Orthorhombic FeTeSe from first principles

The starting structure is that of FeTe2 (Pnnm), with half of the Te replaced by Se in one ordered arrangement.

Method
Structure relaxed by PBE in the program GPAW. Relaxed separately: the machine-learned potential PET-OMat-S.

Computing times, on virtual CPUs of a shared server
Method | k-points | One run
PBE (GPAW) | 7×5×5 | 52 s on 2 CPUs
LAK (VASP) | 7×5×5 | not given
HSE06 (VASP) | 4×3×3 | not given
PET-OMat-S | n/a | under 1 s on 1 CPU
One run is the wall time to compute the 6-atom cell from scratch, at fixed geometry with those k-points, plus any analysis of its bands, orbitals and charges, which differs between methods.

The properties listed below are for a state with no moment on Fe.

Structure
Orthorhombic, Pmn21 (No. 31), with a = 3.759 Å, b = 5.022 Å, c = 6.028 Å
Fe 2a (0, 0.737, 0.999)
Se 2a (0, 0.529, 0.636)
Te 2a (0, 0.973, 0.365)

Fe has 3 Se at 2.42 to 2.45 and 3 Te at 2.51 Å.

Properties
Property | Method and value
Formation energy (eV/atom) | PBE gives −0.256, PET-OMat-S gives −0.251
Bulk modulus (GPa) | PBE gives 106, PET-OMat-S gives 114
Shear modulus (GPa) | PBE gives 80, PET-OMat-S gives 74

Stability
At 0 K, PBE finds no imaginary vibration at the zone centre.